Trigonal Sc3NiPt2 from first principles

This crystal was modelled from ScNi (Pm-3m) by replacing 66.7% of the Ni by Pt in an ordered pattern.

How was it computed?
VASP relaxed the cell in PBEsol, with PBE PAW potentials (Sc_sv, Ni, Pt), a 450 eV cutoff, Gaussian smearing of 0.1 eV. A copy was also relaxed with the machine-learned potential PET-OMAD-S and LDA (Quantum ESPRESSO).

Computing times, on virtual CPUs of a shared Intel Xeon server
Method | k-points | One run
PBEsol (VASP) | 10×10×7 | not given
LDA (Quantum ESPRESSO) | 10×10×7 | 1.7 min on 6 CPUs
PET-OMAD-S | n/a | under 1 s on 1 CPU
One run is the wall time to compute the 6-atom cell from scratch, at fixed geometry with those k-points, plus any analysis of its bands, orbitals and charges, which differs between methods.

The properties listed below are for a state with no moment on Ni. The density of states is a broadened average over interpolated bands, and can be 20% or more from the value at the Fermi level itself.

Where are the atoms?
data_Sc3NiPt2
_symmetry_space_group_name_H-M 'P-3m1'
_symmetry_Int_Tables_number 164
_cell_length_a 4.55
_cell_length_b 4.55
_cell_length_c 5.597
_cell_angle_alpha 90
_cell_angle_beta 90
_cell_angle_gamma 120
loop_
_atom_site_label
_atom_site_fract_x
_atom_site_fract_y
_atom_site_fract_z
Sc1 0 0 0.5
Sc2 0.3333 0.6667 0.1618
Pt1 0.6667 0.3333 0.3253
Ni1 0 0 0

What does the calculation predict?
Formation energy (eV/atom): PBEsol gives −0.984, LDA gives −1.014
Volume per atom (Å³): PBEsol gives 16.73, PET-OMAD-S gives 16.70, LDA gives 16.16
Bulk modulus (GPa): PET-OMAD-S gives 128
Density of states within 0.4 eV of E_F (states/eV per atom): PBEsol gives 0.66, LDA gives 0.66

It has no band gap in PBEsol.

What is known of its stability?
At 0 K, PET-OMAD-S finds no imaginary vibration in a supercell of 48 atoms. Its PBEsol energy of mixing from ScNi and ScPt in the Pm-3m structure is −16 meV/atom.